Relaxed structures: SnGeSi2O8

In SnGeSi2O8, one Sn atom in 4 was replaced by Ta or Bi. All runs used one cell of 48 atoms, in which the atoms and the lattice relaxed.

Ta substituting for Sn in SnGeSi2O8 (Pm), 1 in 4, spin-polarized, relaxed in PBEsol (VASP):
48
Lattice="-4.3755 5.7186 -0.0142 -4.3755 -5.7186 -0.0142 4.3904 0 8.9156" pbc="T T T"
O -5.179 -1.423 0.611
O -0.803 -1.436 0.625
O -0.829 1.43 0.601
O -5.185 1.43 0.664
O -3.217 -2.908 1.128
O -7.593 0.049 1.114
O -3.204 -0.011 1.175
O -3.204 2.87 1.175
Sn -2.204 -1.471 2.147
Sn -6.58 -1.389 2.132
Ta -6.551 1.43 2.149
Sn -2.191 1.43 2.156
O -1.22 -0.022 3.13
O -1.22 2.881 3.13
O -1.206 -2.897 3.184
O -5.582 0.038 3.169
O -3.522 -4.289 3.693
O -3.51 -1.445 3.754
O -3.49 1.43 3.773
O -3.51 4.304 3.754
Ge 0.033 -2.86 4.637
Ge -4.343 0.001 4.623
Ge 0 -0.003 4.608
Ge 0 2.862 4.608
O -0.892 1.43 5.449
O -0.877 -4.289 5.493
O -0.887 -1.423 5.476
O -0.887 4.282 5.476
O -2.969 -2.87 5.912
O -2.95 -0.006 5.929
O 1.406 0.011 5.926
O -2.95 2.866 5.929
Si -2.174 -1.432 6.726
Si 2.201 -1.428 6.74
Si -2.169 1.43 6.737
Si 2.194 1.43 6.733
O -1.339 -2.85 7.526
O -1.323 0.015 7.544
O 3.037 -0.009 7.54
O -1.323 2.844 7.544
O -3.507 -1.432 7.932
O 0.869 -1.427 7.946
O -3.525 1.43 7.909
O 0.869 1.43 7.968
Si -0.012 -2.864 8.731
Si -4.388 0.005 8.717
Si 0.015 -0.008 8.749
Si 0.015 2.868 8.749
